Relaxed structures: Sn2Si4C3Ge3

In Sn2Si4C3Ge3, one Si atom in 8 (next to 4 Ge) was replaced by Al or Ga. All runs used one cell of 24 atoms, in which the atoms and the lattice relaxed.

Al substituting for Si (next to 4 Ge) in Sn2Si4C3Ge3 (Pmm2), 1 in 8, relaxed in PBEsol (VASP):
{"group": "Amm2", "cell": {"a": 11.222, "b": 7.139, "c": 10.274}, "sites": [["Al", "2b", 0.5, 0, 0.9791], ["C", "2a", 0, 0, 0.363], ["C", "2a", 0, 0, 0.8633], ["C", "8f", 0.1369, 0.2495, 0.6478], ["Ge", "4c", 0.3183, 0, 0.8691], ["Ge", "4c", 0.321, 0, 0.3625], ["Ge", "4e", 0.5, 0.2394, 0.6329], ["Si", "2b", 0.5, 0, 0.4725], ["Si", "4d", 0, 0.2481, 0.7628], ["Si", "8f", 0.2915, 0.2446, 0.7265], ["Sn", "4c", 0.1399, 0, 0.0183], ["Sn", "4c", 0.1416, 0, 0.5168]]}

Ga substituting for Si (next to 4 Ge) in Sn2Si4C3Ge3 (Pmm2), 1 in 8, relaxed in PBEsol (VASP):
{"group": "Amm2", "cell": {"a": 11.193, "b": 7.143, "c": 10.27}, "sites": [["C", "2a", 0, 0, 0.3636], ["C", "2a", 0, 0, 0.8636], ["C", "8f", 0.1372, 0.2498, 0.6483], ["Ga", "2b", 0.5, 0, 0.9763], ["Ge", "4c", 0.3194, 0, 0.8689], ["Ge", "4c", 0.3212, 0, 0.3635], ["Ge", "4e", 0.5, 0.2445, 0.6298], ["Si", "2b", 0.5, 0, 0.4743], ["Si", "4d", 0, 0.2486, 0.7632], ["Si", "8f", 0.2926, 0.2455, 0.7264], ["Sn", "4c", 0.1404, 0, 0.0185], ["Sn", "4c", 0.1417, 0, 0.5177]]}
